Relaxed structures: Pb9Sb8S21

Shear strain was applied to Pb9Sb8S21 between [100] and [010]. The strain is the decrease of the right angle between them, in hundredths of a radian. Only the atoms relaxed in the strained cells.

Pb9Sb8S21 (C2/c), relaxed in HSE06 (our DFT code):
{"group": "C2/c", "cell": {"a": 13.699, "b": 12.078, "c": 25.805, "beta": 104.15}, "sites": [["Pb", "4e", 0, 0.4719, 0.75], ["Pb", "8f", 0.0157, 0.1156, 0.6339], ["Pb", "8f", 0.2313, 0.0153, 0.8139], ["Pb", "8f", 0.2369, 0.2675, 0.414], ["Pb", "8f", 0.2481, 0.0532, 0.9798], ["S", "4e", 0, 0.1009, 0.25], ["S", "8f", 0.0977, 0.2223, 0.9576], ["S", "8f", 0.1086, 0.4979, 0.8657], ["S", "8f", 0.1157, 0.217, 0.8099], ["S", "8f", 0.1176, 0.0507, 0.5442], ["S", "8f", 0.1209, 0.3331, 0.646], ["S", "8f", 0.1292, 0.3866, 0.0994], ["S", "8f", 0.131, 0.3283, 0.4985], ["S", "8f", 0.1335, 0.0576, 0.3989], ["S", "8f", 0.1408, 0.3628, 0.2501], ["S", "8f", 0.1804, 0.0931, 0.1846], ["Sb", "8f", 0.0084, 0.1697, 0.4788], ["Sb", "8f", 0.0167, 0.4487, 0.5782], ["Sb", "8f", 0.0473, 0.2324, 0.1855], ["Sb", "8f", 0.2215, 0.3311, 0.8764]]}

Pb9Sb8S21 (C2/c), relaxed in PBEsol (our DFT code):
{"group": "C2/c", "cell": {"a": 13.596, "b": 11.776, "c": 24.488, "beta": 105.5}, "sites": [["Pb", "4e", 0, 0.4497, 0.75], ["Pb", "8f", 0.0215, 0.1114, 0.6415], ["Pb", "8f", 0.2271, 0.0113, 0.8059], ["Pb", "8f", 0.2333, 0.2749, 0.4078], ["Pb", "8f", 0.2485, 0.4451, 0.0173], ["S", "4e", 0, 0.1034, 0.25], ["S", "8f", 0.0968, 0.2265, 0.9558], ["S", "8f", 0.1093, 0.4974, 0.8692], ["S", "8f", 0.1116, 0.2188, 0.8011], ["S", "8f", 0.1158, 0.0462, 0.5485], ["S", "8f", 0.1239, 0.3332, 0.6524], ["S", "8f", 0.1253, 0.0636, 0.3994], ["S", "8f", 0.1334, 0.3302, 0.4983], ["S", "8f", 0.1344, 0.3815, 0.0984], ["S", "8f", 0.1452, 0.3705, 0.256], ["S", "8f", 0.1768, 0.0944, 0.1827], ["Sb", "8f", 0.0075, 0.1644, 0.4726], ["Sb", "8f", 0.0167, 0.4409, 0.5736], ["Sb", "8f", 0.0464, 0.2438, 0.1828], ["Sb", "8f", 0.2216, 0.3208, 0.8796]]}

Pb9Sb8S21 (C2/c), relaxed in r2SCAN (our DFT code):
{"group": "C2/c", "cell": {"a": 13.736, "b": 12.086, "c": 25.498, "beta": 104.9}, "sites": [["Pb", "4e", 0, 0.4682, 0.75], ["Pb", "8f", 0.0188, 0.114, 0.6369], ["Pb", "8f", 0.2283, 0.0142, 0.8113], ["Pb", "8f", 0.2343, 0.2688, 0.4115], ["Pb", "8f", 0.249, 0.0534, 0.9807], ["S", "4e", 0, 0.1014, 0.25], ["S", "8f", 0.0967, 0.2218, 0.957], ["S", "8f", 0.1086, 0.4973, 0.867], ["S", "8f", 0.1127, 0.2176, 0.8068], ["S", "8f", 0.1187, 0.0504, 0.5459], ["S", "8f", 0.1233, 0.3333, 0.6488], ["S", "8f", 0.1309, 0.3865, 0.0992], ["S", "8f", 0.1319, 0.0572, 0.3981], ["S", "8f", 0.1324, 0.3279, 0.4986], ["S", "8f", 0.1428, 0.364, 0.2522], ["S", "8f", 0.1813, 0.094, 0.1847], ["Sb", "8f", 0.0086, 0.1689, 0.4781], ["Sb", "8f", 0.0185, 0.4464, 0.5778], ["Sb", "8f", 0.0485, 0.2348, 0.1852], ["Sb", "8f", 0.2202, 0.328, 0.8765]]}

Pb9Sb8S21 (C2/c), relaxed in SG4 (VASP):
{"group": "C2/c", "cell": {"a": 13.52, "b": 11.768, "c": 24.192, "beta": 105.9}, "sites": [["Pb", "4e", 0, 0.4462, 0.75], ["Pb", "8f", 0.0224, 0.1103, 0.6429], ["Pb", "8f", 0.2275, 0.0098, 0.8054], ["Pb", "8f", 0.2323, 0.2763, 0.4063], ["Pb", "8f", 0.2466, 0.4462, 0.0161], ["S", "4e", 0, 0.1059, 0.25], ["S", "8f", 0.0967, 0.2255, 0.956], ["S", "8f", 0.1116, 0.4936, 0.8707], ["S", "8f", 0.1125, 0.2175, 0.8008], ["S", "8f", 0.1155, 0.0458, 0.5487], ["S", "8f", 0.1229, 0.3326, 0.6527], ["S", "8f", 0.1247, 0.0643, 0.3995], ["S", "8f", 0.1323, 0.3832, 0.098], ["S", "8f", 0.1331, 0.329, 0.4982], ["S", "8f", 0.1451, 0.3717, 0.2571], ["S", "8f", 0.1748, 0.0985, 0.1814], ["Sb", "8f", 0.0064, 0.1628, 0.4707], ["Sb", "8f", 0.0146, 0.4372, 0.5714], ["Sb", "8f", 0.0438, 0.2478, 0.1818], ["Sb", "8f", 0.2243, 0.3163, 0.8816]]}

Pb9Sb8S21 (C2/c), +1.12% shear strain between [100] and [010], relaxed in HSE06 (our DFT code):
{"group": "P-1", "cell": {"a": 9.082, "b": 9.184, "c": 25.745, "alpha": 98.07, "beta": 99.78, "gamma": 97.19}, "sites": [["Pb", "2i", 0.0554, 0.4951, 0.0861], ["Pb", "2i", 0.0898, 0.0303, 0.586], ["Pb", "2i", 0.0994, 0.2471, 0.3141], ["Pb", "2i", 0.2336, 0.1302, 0.1337], ["Pb", "2i", 0.2781, 0.5274, 0.7495], ["Pb", "2i", 0.2849, 0.3007, 0.48], ["Pb", "2i", 0.322, 0.8054, 0.0202], ["Pb", "2i", 0.4326, 0.783, 0.1862], ["Pb", "2i", 0.4984, 0.1003, 0.366], ["S", "2i", 0.0232, 0.8311, 0.9557], ["S", "2i", 0.0291, 0.4968, 0.2505], ["S", "2i", 0.0383, 0.804, 0.4983], ["S", "2i", 0.0874, 0.9147, 0.8149], ["S", "2i", 0.1463, 0.4835, 0.4009], ["S", "2i", 0.1511, 0.8977, 0.2508], ["S", "2i", 0.1761, 0.8081, 0.1011], ["S", "2i", 0.1903, 0.7864, 0.6456], ["S", "2i", 0.1969, 0.4584, 0.9986], ["S", "2i", 0.2084, 0.0773, 0.3989], ["S", "2i", 0.2417, 0.3939, 0.6338], ["S", "2i", 0.2535, 0.2227, 0.7494], ["S", "2i", 0.2584, 0.6137, 0.8653], ["S", "2i", 0.3575, 0.4527, 0.1463], ["S", "2i", 0.3635, 0.1235, 0.0424], ["S", "2i", 0.3766, 0.0662, 0.5442], ["S", "2i", 0.4052, 0.7255, 0.3162], ["S", "2i", 0.4139, 0.3334, 0.3103], ["S", "2i", 0.4157, 0.2605, 0.9004], ["S", "2i", 0.4169, 0.6813, 0.5423], ["S", "2i", 0.4773, 0.9014, 0.8096], ["Sb", "2i", 0.0929, 0.1858, 0.8139], ["Sb", "2i", 0.1112, 0.5679, 0.5778], ["Sb", "2i", 0.1304, 0.7194, 0.3151], ["Sb", "2i", 0.1402, 0.179, 0.9788], ["Sb", "2i", 0.3014, 0.8392, 0.4787], ["Sb", "2i", 0.323, 0.8916, 0.876], ["Sb", "2i", 0.4876, 0.5521, 0.3769], ["Sb", "2i", 0.4895, 0.5359, 0.9215]]}

Pb9Sb8S21 (C2/c), +1.12% shear strain between [100] and [010], relaxed in r2SCAN (our DFT code):
{"group": "P-1", "cell": {"a": 9.096, "b": 9.197, "c": 25.365, "alpha": 98.58, "beta": 99.52, "gamma": 97.32}, "sites": [["Pb", "2i", 0.054, 0.4965, 0.0886], ["Pb", "2i", 0.0912, 0.0344, 0.5885], ["Pb", "2i", 0.0985, 0.243, 0.3113], ["Pb", "2i", 0.2317, 0.1317, 0.1367], ["Pb", "2i", 0.282, 0.5312, 0.7497], ["Pb", "2i", 0.2851, 0.3021, 0.4808], ["Pb", "2i", 0.3224, 0.8047, 0.0194], ["Pb", "2i", 0.431, 0.7849, 0.189], ["Pb", "2i", 0.4969, 0.0954, 0.3629], ["S", "2i", 0.0229, 0.8302, 0.954], ["S", "2i", 0.0281, 0.4937, 0.2483], ["S", "2i", 0.0372, 0.8056, 0.4985], ["S", "2i", 0.0891, 0.9145, 0.8148], ["S", "2i", 0.1482, 0.482, 0.401], ["S", "2i", 0.1507, 0.8977, 0.2508], ["S", "2i", 0.1758, 0.8103, 0.1019], ["S", "2i", 0.1906, 0.7891, 0.6485], ["S", "2i", 0.1953, 0.4595, 0.9987], ["S", "2i", 0.2097, 0.0757, 0.3981], ["S", "2i", 0.2409, 0.3945, 0.6326], ["S", "2i", 0.2545, 0.2218, 0.7473], ["S", "2i", 0.2601, 0.6141, 0.8666], ["S", "2i", 0.3581, 0.4555, 0.1491], ["S", "2i", 0.3626, 0.1243, 0.0429], ["S", "2i", 0.3775, 0.0676, 0.5458], ["S", "2i", 0.4054, 0.724, 0.316], ["S", "2i", 0.4145, 0.331, 0.3071], ["S", "2i", 0.4169, 0.6826, 0.5431], ["S", "2i", 0.4172, 0.2582, 0.9005], ["S", "2i", 0.4767, 0.8973, 0.8064], ["Sb", "2i", 0.0967, 0.1868, 0.8142], ["Sb", "2i", 0.1114, 0.5721, 0.5775], ["Sb", "2i", 0.1298, 0.7161, 0.3153], ["Sb", "2i", 0.1389, 0.1783, 0.9781], ["Sb", "2i", 0.3013, 0.8401, 0.478], ["Sb", "2i", 0.3275, 0.8933, 0.8761], ["Sb", "2i", 0.486, 0.5479, 0.3769], ["Sb", "2i", 0.4938, 0.5361, 0.9219]]}

Pb9Sb8S21 (C2/c), +2.25% shear strain between [100] and [010], relaxed in HSE06 (our DFT code):
{"group": "P-1", "cell": {"a": 9.031, "b": 9.235, "c": 25.744, "alpha": 98.13, "beta": 99.72, "gamma": 97.2}, "sites": [["Pb", "2i", 0.0552, 0.495, 0.0861], ["Pb", "2i", 0.0896, 0.0304, 0.586], ["Pb", "2i", 0.1003, 0.2475, 0.3141], ["Pb", "2i", 0.2327, 0.129, 0.1336], ["Pb", "2i", 0.2785, 0.5264, 0.7492], ["Pb", "2i", 0.285, 0.3005, 0.4801], ["Pb", "2i", 0.3224, 0.8055, 0.0205], ["Pb", "2i", 0.4319, 0.782, 0.1864], ["Pb", "2i", 0.4993, 0.1005, 0.3658], ["S", "2i", 0.0242, 0.8303, 0.9557], ["S", "2i", 0.0303, 0.4975, 0.2509], ["S", "2i", 0.0372, 0.8054, 0.4983], ["S", "2i", 0.0861, 0.9164, 0.8142], ["S", "2i", 0.1492, 0.4827, 0.4011], ["S", "2i", 0.1531, 0.897, 0.2518], ["S", "2i", 0.1755, 0.8075, 0.1013], ["S", "2i", 0.1888, 0.7855, 0.6453], ["S", "2i", 0.1983, 0.4575, 0.9988], ["S", "2i", 0.2091, 0.078, 0.399], ["S", "2i", 0.2386, 0.3945, 0.6333], ["S", "2i", 0.2534, 0.223, 0.7488], ["S", "2i", 0.2576, 0.6165, 0.8648], ["S", "2i", 0.3566, 0.4514, 0.1467], ["S", "2i", 0.3644, 0.1229, 0.0423], ["S", "2i", 0.3771, 0.0656, 0.5441], ["S", "2i", 0.4077, 0.7245, 0.3167], ["S", "2i", 0.4145, 0.2631, 0.9], ["S", "2i", 0.416, 0.6824, 0.5424], ["S", "2i", 0.4165, 0.3339, 0.3105], ["S", "2i", 0.478, 0.9038, 0.8092], ["Sb", "2i", 0.0916, 0.1862, 0.8132], ["Sb", "2i", 0.1097, 0.5681, 0.5775], ["Sb", "2i", 0.1316, 0.7188, 0.3157], ["Sb", "2i", 0.1413, 0.1796, 0.979], ["Sb", "2i", 0.3019, 0.8399, 0.4786], ["Sb", "2i", 0.3222, 0.8928, 0.8755], ["Sb", "2i", 0.489, 0.5514, 0.3773], ["Sb", "2i", 0.4892, 0.5371, 0.921]]}

Pb9Sb8S21 (C2/c), +2.25% shear strain between [100] and [010], relaxed in PBEsol (our DFT code):
{"group": "P-1", "cell": {"a": 8.894, "b": 9.094, "c": 24.316, "alpha": 98.81, "beta": 99.43, "gamma": 98.19}, "sites": [["Pb", "2i", 0.0509, 0.4907, 0.092], ["Pb", "2i", 0.0925, 0.2394, 0.3063], ["Pb", "2i", 0.1, 0.0428, 0.5927], ["Pb", "2i", 0.2313, 0.1308, 0.1409], ["Pb", "2i", 0.2864, 0.3053, 0.4832], ["Pb", "2i", 0.3003, 0.5501, 0.7497], ["Pb", "2i", 0.325, 0.8032, 0.0177], ["Pb", "2i", 0.4313, 0.7816, 0.1946], ["Pb", "2i", 0.4923, 0.0886, 0.3577], ["S", "2i", 0.0222, 0.4844, 0.2449], ["S", "2i", 0.0225, 0.837, 0.9516], ["S", "2i", 0.0329, 0.8063, 0.4987], ["S", "2i", 0.0859, 0.9223, 0.816], ["S", "2i", 0.1505, 0.8941, 0.2522], ["S", "2i", 0.1593, 0.4822, 0.4021], ["S", "2i", 0.1613, 0.8099, 0.1012], ["S", "2i", 0.1928, 0.7907, 0.6517], ["S", "2i", 0.1974, 0.4613, 0.9981], ["S", "2i", 0.2122, 0.0628, 0.4], ["S", "2i", 0.2359, 0.3963, 0.6304], ["S", "2i", 0.2594, 0.2283, 0.7429], ["S", "2i", 0.26, 0.6191, 0.8689], ["S", "2i", 0.3616, 0.4547, 0.1532], ["S", "2i", 0.37, 0.1273, 0.0439], ["S", "2i", 0.3872, 0.0685, 0.5485], ["S", "2i", 0.405, 0.7264, 0.3187], ["S", "2i", 0.4131, 0.6801, 0.5447], ["S", "2i", 0.4133, 0.3303, 0.3019], ["S", "2i", 0.4155, 0.2524, 0.901], ["S", "2i", 0.4709, 0.8974, 0.8003], ["Sb", "2i", 0.1041, 0.1992, 0.8159], ["Sb", "2i", 0.1145, 0.5781, 0.5728], ["Sb", "2i", 0.1222, 0.707, 0.3186], ["Sb", "2i", 0.1308, 0.1726, 0.9727], ["Sb", "2i", 0.3013, 0.8445, 0.4725], ["Sb", "2i", 0.3356, 0.9043, 0.8788], ["Sb", "2i", 0.4822, 0.5407, 0.3804], ["Sb", "2i", 0.4996, 0.456, 0.0744]]}

Pb9Sb8S21 (C2/c), +2.25% shear strain between [100] and [010], relaxed in r2SCAN (our DFT code):
{"group": "P-1", "cell": {"a": 9.044, "b": 9.249, "c": 25.364, "alpha": 98.64, "beta": 99.45, "gamma": 97.32}, "sites": [["Pb", "2i", 0.0539, 0.496, 0.0887], ["Pb", "2i", 0.0908, 0.0345, 0.5885], ["Pb", "2i", 0.0997, 0.2436, 0.3115], ["Pb", "2i", 0.231, 0.1304, 0.1365], ["Pb", "2i", 0.2825, 0.5309, 0.7494], ["Pb", "2i", 0.285, 0.3017, 0.4809], ["Pb", "2i", 0.3229, 0.8049, 0.0195], ["Pb", "2i", 0.4305, 0.7836, 0.1891], ["Pb", "2i", 0.4977, 0.0954, 0.3627], ["S", "2i", 0.0237, 0.8293, 0.954], ["S", "2i", 0.0293, 0.494, 0.2487], ["S", "2i", 0.0363, 0.8069, 0.4984], ["S", "2i", 0.0879, 0.9169, 0.8142], ["S", "2i", 0.1509, 0.4812, 0.4013], ["S", "2i", 0.1523, 0.8964, 0.2517], ["S", "2i", 0.1751, 0.8097, 0.102], ["S", "2i", 0.1892, 0.7883, 0.6481], ["S", "2i", 0.1966, 0.4587, 0.9989], ["S", "2i", 0.2103, 0.0764, 0.3982], ["S", "2i", 0.2377, 0.3953, 0.6323], ["S", "2i", 0.2547, 0.2229, 0.7469], ["S", "2i", 0.2593, 0.6173, 0.8662], ["S", "2i", 0.3573, 0.4541, 0.1495], ["S", "2i", 0.3635, 0.1233, 0.0428], ["S", "2i", 0.3781, 0.067, 0.5458], ["S", "2i", 0.4078, 0.723, 0.3166], ["S", "2i", 0.4161, 0.6838, 0.5432], ["S", "2i", 0.4163, 0.2611, 0.9002], ["S", "2i", 0.4171, 0.3315, 0.3075], ["S", "2i", 0.4772, 0.8999, 0.806], ["Sb", "2i", 0.0956, 0.1879, 0.8137], ["Sb", "2i", 0.1102, 0.5724, 0.5771], ["Sb", "2i", 0.1309, 0.7151, 0.3159], ["Sb", "2i", 0.1395, 0.179, 0.9782], ["Sb", "2i", 0.302, 0.8406, 0.478], ["Sb", "2i", 0.327, 0.8948, 0.8757], ["Sb", "2i", 0.4875, 0.5473, 0.3773], ["Sb", "2i", 0.4935, 0.5373, 0.9216]]}

Pb9Sb8S21 (C2/c), +3.38% shear strain between [100] and [010], relaxed in HSE06 (our DFT code):
{"group": "P-1", "cell": {"a": 8.98, "b": 9.286, "c": 25.743, "alpha": 98.2, "beta": 99.65, "gamma": 97.2}, "sites": [["Pb", "2i", 0.055, 0.4945, 0.0862], ["Pb", "2i", 0.0891, 0.0303, 0.5859], ["Pb", "2i", 0.1016, 0.2485, 0.3142], ["Pb", "2i", 0.232, 0.1278, 0.1335], ["Pb", "2i", 0.2792, 0.5253, 0.7488], ["Pb", "2i", 0.2853, 0.3002, 0.4802], ["Pb", "2i", 0.3231, 0.8058, 0.0207], ["Pb", "2i", 0.4314, 0.7809, 0.1866], ["Pb", "2i", 0.4998, 0.8994, 0.6344], ["S", "2i", 0.0251, 0.8295, 0.9556], ["S", "2i", 0.0315, 0.4979, 0.2515], ["S", "2i", 0.0361, 0.8064, 0.4982], ["S", "2i", 0.0847, 0.9186, 0.8135], ["S", "2i", 0.1522, 0.4821, 0.4015], ["S", "2i", 0.1553, 0.8957, 0.2525], ["S", "2i", 0.1747, 0.8069, 0.1014], ["S", "2i", 0.1871, 0.7847, 0.6449], ["S", "2i", 0.1997, 0.4567, 0.999], ["S", "2i", 0.2099, 0.0788, 0.3991], ["S", "2i", 0.2353, 0.395, 0.6329], ["S", "2i", 0.2531, 0.2237, 0.7482], ["S", "2i", 0.2566, 0.6195, 0.8643], ["S", "2i", 0.3556, 0.4501, 0.1472], ["S", "2i", 0.3653, 0.1221, 0.0423], ["S", "2i", 0.3777, 0.065, 0.5441], ["S", "2i", 0.4103, 0.7235, 0.3174], ["S", "2i", 0.4131, 0.266, 0.8996], ["S", "2i", 0.4151, 0.6836, 0.5425], ["S", "2i", 0.4193, 0.3344, 0.3109], ["S", "2i", 0.4787, 0.9063, 0.8089], ["Sb", "2i", 0.0902, 0.1872, 0.8127], ["Sb", "2i", 0.108, 0.5681, 0.5772], ["Sb", "2i", 0.1328, 0.7183, 0.3163], ["Sb", "2i", 0.1421, 0.1805, 0.9792], ["Sb", "2i", 0.3024, 0.8404, 0.4785], ["Sb", "2i", 0.3214, 0.8943, 0.8751], ["Sb", "2i", 0.4885, 0.5385, 0.9205], ["Sb", "2i", 0.4907, 0.5508, 0.3777]]}

Pb9Sb8S21 (C2/c), +3.38% shear strain between [100] and [010], relaxed in PBEsol (our DFT code):
{"group": "P-1", "cell": {"a": 8.844, "b": 9.144, "c": 24.316, "alpha": 98.87, "beta": 99.36, "gamma": 98.2}, "sites": [["Pb", "2i", 0.0509, 0.4901, 0.092], ["Pb", "2i", 0.094, 0.24, 0.3064], ["Pb", "2i", 0.0997, 0.0434, 0.593], ["Pb", "2i", 0.2311, 0.1296, 0.1406], ["Pb", "2i", 0.2867, 0.3048, 0.4833], ["Pb", "2i", 0.2996, 0.5499, 0.7496], ["Pb", "2i", 0.3257, 0.8031, 0.0178], ["Pb", "2i", 0.431, 0.7803, 0.1949], ["Pb", "2i", 0.4928, 0.0879, 0.3572], ["S", "2i", 0.0232, 0.8365, 0.9516], ["S", "2i", 0.0244, 0.4847, 0.2453], ["S", "2i", 0.0321, 0.808, 0.499], ["S", "2i", 0.0845, 0.9247, 0.8153], ["S", "2i", 0.1528, 0.893, 0.2532], ["S", "2i", 0.1609, 0.8092, 0.1014], ["S", "2i", 0.1619, 0.4812, 0.4022], ["S", "2i", 0.1913, 0.7909, 0.6514], ["S", "2i", 0.1985, 0.4601, 0.9981], ["S", "2i", 0.213, 0.0635, 0.4003], ["S", "2i", 0.2322, 0.3978, 0.6302], ["S", "2i", 0.2588, 0.6229, 0.8687], ["S", "2i", 0.2589, 0.2296, 0.7424], ["S", "2i", 0.3612, 0.4534, 0.1536], ["S", "2i", 0.3711, 0.1261, 0.0437], ["S", "2i", 0.3874, 0.068, 0.5485], ["S", "2i", 0.408, 0.7252, 0.3194], ["S", "2i", 0.4123, 0.6818, 0.545], ["S", "2i", 0.4144, 0.2551, 0.9007], ["S", "2i", 0.416, 0.3301, 0.3023], ["S", "2i", 0.4712, 0.8999, 0.7999], ["Sb", "2i", 0.1022, 0.2002, 0.8153], ["Sb", "2i", 0.1135, 0.5792, 0.5725], ["Sb", "2i", 0.1237, 0.7058, 0.3192], ["Sb", "2i", 0.1314, 0.173, 0.9727], ["Sb", "2i", 0.3015, 0.8452, 0.4725], ["Sb", "2i", 0.3349, 0.9062, 0.8784], ["Sb", "2i", 0.4841, 0.5397, 0.3807], ["Sb", "2i", 0.4995, 0.545, 0.9252]]}

Pb9Sb8S21 (C2/c), +3.38% shear strain between [100] and [010], relaxed in r2SCAN (our DFT code):
{"group": "P-1", "cell": {"a": 8.993, "b": 9.3, "c": 25.364, "alpha": 98.71, "beta": 99.38, "gamma": 97.33}, "sites": [["Pb", "2i", 0.0537, 0.4955, 0.0888], ["Pb", "2i", 0.0904, 0.0346, 0.5886], ["Pb", "2i", 0.1011, 0.244, 0.3116], ["Pb", "2i", 0.2307, 0.1294, 0.1363], ["Pb", "2i", 0.2822, 0.5296, 0.7491], ["Pb", "2i", 0.2851, 0.3014, 0.4809], ["Pb", "2i", 0.3235, 0.8053, 0.0196], ["Pb", "2i", 0.4304, 0.7827, 0.1893], ["Pb", "2i", 0.4986, 0.0954, 0.3624], ["S", "2i", 0.0244, 0.8284, 0.954], ["S", "2i", 0.031, 0.4949, 0.249], ["S", "2i", 0.0353, 0.8081, 0.4984], ["S", "2i", 0.0863, 0.9183, 0.8136], ["S", "2i", 0.1539, 0.4807, 0.4015], ["S", "2i", 0.1549, 0.8959, 0.2525], ["S", "2i", 0.1743, 0.8091, 0.1021], ["S", "2i", 0.1876, 0.7874, 0.6478], ["S", "2i", 0.1978, 0.4579, 0.999], ["S", "2i", 0.211, 0.0776, 0.3982], ["S", "2i", 0.2344, 0.3958, 0.6319], ["S", "2i", 0.254, 0.2229, 0.7462], ["S", "2i", 0.2584, 0.6201, 0.8658], ["S", "2i", 0.3565, 0.4529, 0.1498], ["S", "2i", 0.3645, 0.1225, 0.0427], ["S", "2i", 0.3785, 0.0663, 0.5457], ["S", "2i", 0.4107, 0.7221, 0.3171], ["S", "2i", 0.4151, 0.6851, 0.5433], ["S", "2i", 0.4151, 0.2638, 0.8999], ["S", "2i", 0.42, 0.3319, 0.3078], ["S", "2i", 0.4776, 0.9023, 0.8057], ["Sb", "2i", 0.0938, 0.1879, 0.8131], ["Sb", "2i", 0.1087, 0.5725, 0.5769], ["Sb", "2i", 0.1323, 0.7147, 0.3164], ["Sb", "2i", 0.1398, 0.1801, 0.9782], ["Sb", "2i", 0.3025, 0.8409, 0.4779], ["Sb", "2i", 0.3263, 0.8959, 0.8753], ["Sb", "2i", 0.4891, 0.5469, 0.3776], ["Sb", "2i", 0.4932, 0.5385, 0.9213]]}

Pb9Sb8S21 (C2/c), +3.38% shear strain between [100] and [010], relaxed in SG4 (VASP):
{"group": "P-1", "cell": {"a": 8.813, "b": 9.113, "c": 23.994, "alpha": 99.26, "beta": 99.26, "gamma": 97.91}, "sites": [["Pb", "2i", 0.05, 0.4897, 0.0934], ["Pb", "2i", 0.0921, 0.2388, 0.3059], ["Pb", "2i", 0.1011, 0.0458, 0.5944], ["Pb", "2i", 0.2307, 0.1295, 0.1419], ["Pb", "2i", 0.2844, 0.3057, 0.4844], ["Pb", "2i", 0.3025, 0.5535, 0.7499], ["Pb", "2i", 0.3253, 0.8003, 0.0165], ["Pb", "2i", 0.4304, 0.7785, 0.1952], ["Pb", "2i", 0.4917, 0.0855, 0.3559], ["S", "2i", 0.0226, 0.4835, 0.2439], ["S", "2i", 0.023, 0.8374, 0.9514], ["S", "2i", 0.0335, 0.8085, 0.4989], ["S", "2i", 0.0882, 0.9309, 0.8168], ["S", "2i", 0.1498, 0.8908, 0.253], ["S", "2i", 0.1585, 0.4819, 0.4025], ["S", "2i", 0.16, 0.8092, 0.1013], ["S", "2i", 0.1931, 0.7907, 0.6518], ["S", "2i", 0.1972, 0.4588, 0.998], ["S", "2i", 0.2131, 0.062, 0.4003], ["S", "2i", 0.2366, 0.399, 0.629], ["S", "2i", 0.2589, 0.2311, 0.7415], ["S", "2i", 0.2619, 0.6292, 0.8704], ["S", "2i", 0.362, 0.452, 0.1538], ["S", "2i", 0.3696, 0.1256, 0.0434], ["S", "2i", 0.3878, 0.0681, 0.5486], ["S", "2i", 0.4036, 0.7232, 0.3204], ["S", "2i", 0.4133, 0.6826, 0.5448], ["S", "2i", 0.4137, 0.3293, 0.3019], ["S", "2i", 0.4147, 0.2584, 0.9013], ["S", "2i", 0.4709, 0.9019, 0.7996], ["Sb", "2i", 0.1049, 0.2066, 0.8165], ["Sb", "2i", 0.1172, 0.5804, 0.5705], ["Sb", "2i", 0.1185, 0.7044, 0.3199], ["Sb", "2i", 0.1288, 0.1704, 0.9707], ["Sb", "2i", 0.3024, 0.8453, 0.4705], ["Sb", "2i", 0.339, 0.9136, 0.8807], ["Sb", "2i", 0.4792, 0.5379, 0.3826], ["Sb", "2i", 0.4968, 0.4497, 0.0725]]}
